Relaxed structures: BaRhPtIn2

Films of BaRhPtIn2 with (100) faces were cut to different thicknesses. Each has the bulk's composition, and bare surfaces. Indices refer to the conventional cell of the ordered crystal (P4/nmm). The in-plane lattice was held at the bulk's, and all atoms relaxed.

The (100) surface of BaRhPtIn2 (P4/nmm), 4.6 Å film, relaxed in r2SCAN:
10
Lattice="4.692 0 0 0 10.8961 0 0 0 15.3184" pbc="T T F"
In 0 5.936 6.246
In 2.346 9.345 6.282
Ba 2.346 2.435 6.379
Pt 2.346 6.863 7.121
Rh 0 10.682 7.088
Rh 2.346 0.214 8.231
Pt 0 4.034 8.198
Ba 0 8.461 8.939
In 0 1.551 9.037
In 2.346 4.96 9.072

The (100) surface of BaRhPtIn2 (P4/nmm), 4.6 Å film, relaxed in PBEsol:
10
Lattice="4.6364 0 0 0 10.8598 0 0 0 15.3184" pbc="T T F"
In 0 6.184 5.992
Ba 2.318 2.584 6.338
In 2.318 9.089 6.483
Rh 0 10.551 7.199
Pt 2.318 6.535 7.295
Pt 0 4.325 8.024
Rh 2.318 0.309 8.119
In 0 1.771 8.835
Ba 0 8.276 8.981
In 2.318 4.676 9.326

The (100) surface of BaRhPtIn2 (P4/nmm), 7.0 Å film, relaxed in r2SCAN:
15
Lattice="4.692 0 0 0 10.8961 0 0 0 17.6368" pbc="T T F"
In 2.346 9.599 6.327
Ba 2.346 2.402 6.478
In 0 5.611 6.461
Pt 2.346 6.932 6.6
Rh 0 10.712 6.837
Rh 2.346 0.022 8.818
In 0 1.431 8.818
Pt 0 4.088 8.818
In 2.346 5.43 8.818
Ba 0 8.371 8.818
Rh 0 10.712 10.8
Pt 2.346 6.932 11.037
Ba 2.346 2.402 11.159
In 0 5.611 11.176
In 2.346 9.599 11.31

The (100) surface of BaRhPtIn2 (P4/nmm), 7.0 Å film, relaxed in PBEsol:
15
Lattice="4.6364 0 0 0 10.8598 0 0 0 17.6368" pbc="T T F"
In 2.318 9.565 6.336
Ba 2.318 2.357 6.52
In 0 5.595 6.482
Pt 2.318 6.92 6.605
Rh 0 10.664 6.904
Rh 2.318 0.035 8.818
In 0 1.473 8.818
Pt 0 4.087 8.818
In 2.318 5.427 8.818
Ba 0 8.333 8.818
Rh 0 10.664 10.733
Pt 2.318 6.92 11.032
Ba 2.318 2.357 11.117
In 0 5.595 11.155
In 2.318 9.565 11.301

The (100) surface of BaRhPtIn2 (P4/nmm), 9.3 Å film, relaxed in r2SCAN:
20
Lattice="4.692 0 0 0 10.8961 0 0 0 19.9552" pbc="T T F"
In 2.346 9.472 6.205
In 0 5.505 6.412
Ba 2.346 2.347 6.532
Pt 2.346 6.826 6.663
Rh 0 10.649 6.85
Rh 2.346 10.835 8.586
Pt 0 3.966 8.74
Ba 0 8.301 8.722
In 2.346 5.356 8.898
In 0 1.246 8.978
In 2.346 9.651 10.977
In 0 5.54 11.058
Ba 2.346 2.595 11.233
Pt 2.346 6.93 11.216
Rh 0 0.061 11.37
Rh 2.346 0.247 13.105
Pt 0 4.07 13.292
Ba 0 8.549 13.423
In 2.346 5.391 13.543
In 0 1.424 13.75

The (100) surface of BaRhPtIn2 (P4/nmm), 9.3 Å film, relaxed in PBEsol:
20
Lattice="4.6364 0 0 0 10.8598 0 0 0 19.9552" pbc="T T F"
In 2.318 9.357 6.157
In 0 5.405 6.466
Ba 2.318 2.308 6.635
Pt 2.318 6.737 6.658
Rh 0 10.575 6.912
Rh 2.318 10.757 8.465
Ba 0 8.224 8.696
Pt 0 3.891 8.789
In 2.318 5.318 8.913
In 0 1.188 9.064
In 2.318 9.672 10.891
In 0 5.542 11.042
Pt 2.318 6.969 11.166
Ba 2.318 2.636 11.26
Rh 0 0.102 11.49
Rh 2.318 0.285 13.043
Pt 0 4.123 13.298
Ba 0 8.552 13.321
In 2.318 5.455 13.489
In 0 1.502 13.798
